Relaxed structures: LaFeO3

Hydrostatic pressure was applied to LaFeO3. The atoms and the lattice relaxed at each pressure.

LaFeO3 (R-3c), at 4 GPa, spin-polarized, relaxed in PBEsol (VASP):
{"group": "R-3c", "cell": {"a": 5.396, "c": 12.998}, "sites": [["Fe", "6b", 0, 0, 0], ["La", "6a", 0, 0, 0.25], ["O", "18e", 0, 0.4542, 0.25]]}

LaFeO3 (R-3c), at 8 GPa, spin-polarized, relaxed in PBEsol (VASP):
{"group": "R-3c", "cell": {"a": 5.361, "c": 12.922}, "sites": [["Fe", "6b", 0, 0, 0], ["La", "6a", 0, 0, 0.25], ["O", "18e", 0, 0.4567, 0.25]]}

LaFeO3 (R-3c), at 12 GPa, spin-polarized, relaxed in PBEsol (VASP):
{"group": "R-3c", "cell": {"a": 5.328, "c": 12.857}, "sites": [["Fe", "6b", 0, 0, 0], ["La", "6a", 0, 0, 0.25], ["O", "18e", 0, 0.4587, 0.25]]}
